Orthorhombic La11Ni4In9 from first principles

The starting structure is Materials Project mp-974045.

VASP relaxed the atoms and the lattice in PBE, with PBE PAW potentials (Ni_pv, In_d, La), a 520 eV cutoff, Gaussian smearing of 0.1 eV and 2×2×7 k-points along the computed cell's own vectors. The spins are collinear and spin–orbit coupling is left out, so no moment has an orbital part. An atom's moment is the part within a sphere round it, so the atoms' moments needn't add up to the cell's.

Computing times, on virtual CPUs of a shared Intel Xeon server
Method | k-points | Work | Runs | Total CPU time
PBE (VASP) | 2×2×7 | 1 cell of 24 atoms, relaxed | 5 | 17 h
A total includes any relaxation, mostly from another method's geometry, and further runs for band edges, spin states, other properties or references, whose cells and meshes can differ.

The PBE formation energy is against the pure elements, each relaxed by the same method, and has no fitted corrections. In a test on known compounds, such values lay typically 0.05 eV per atom from measured enthalpies, and over 0.18 in one case of ten. It doesn't show whether the crystal is stable against other compounds.

The crystal is orthorhombic (Cmmm). Its 24-atom cell in extended XYZ format, in Å:
24
Lattice="7.566 -11.3235 0 7.566 11.3235 0 0 0 3.8326" pbc="T T T"
Ni 5.218 2.292 1.916
Ni 9.914 -2.292 1.916
Ni 5.218 -2.292 1.916
Ni 9.914 2.292 1.916
In 9.098 -5.34 1.916
In 6.034 5.34 1.916
In 9.098 5.34 1.916
In 6.034 -5.34 1.916
In 2.294 1.568 1.916
In 12.838 -1.568 1.916
In 2.294 -1.568 1.916
In 12.838 1.568 1.916
In 7.566 0 1.916
La 4.742 0 0
La 10.39 0 0
La 0 0 0
La 3.751 3.847 0
La 11.381 -3.847 0
La 3.751 -3.847 0
La 11.381 3.847 0
La 7.566 -7.703 0
La 7.566 7.703 0
La 7.566 -2.852 0
La 7.566 2.852 0

Spin moments in μB, in the same order of atoms:
PBE: 0.00 0.00 0.00 0.00 0.00 0.00 0.00 0.00 0.00 0.00 0.00 0.00 0.00 0.00 0.00 0.00 0.00 0.00 0.00 0.00 0.00 0.00 0.00 0.00

Property | Method and value
Net spin moment of the 24-atom cell | PBE gives 0.00 μB
Formation energy | PBE gives −0.514 eV/atom
Volume | PBE gives 27.36 Å³ per atom

In PBE the state given has no atom with a moment of 0.1 μB or more, and no gap or one of under 0.1 eV. Its spins started with sizes of 1.5 μB on Ni. The crystal was first relaxed from a start with parallel spins, and two other patterns of signs were then tried at that geometry. Both ended with much the same moments as the first. An order that wasn't tried may lie lower. The relaxation kept the symmetry of the atoms and their starting spins. Any distortions of under 0.02 Å were then averaged out.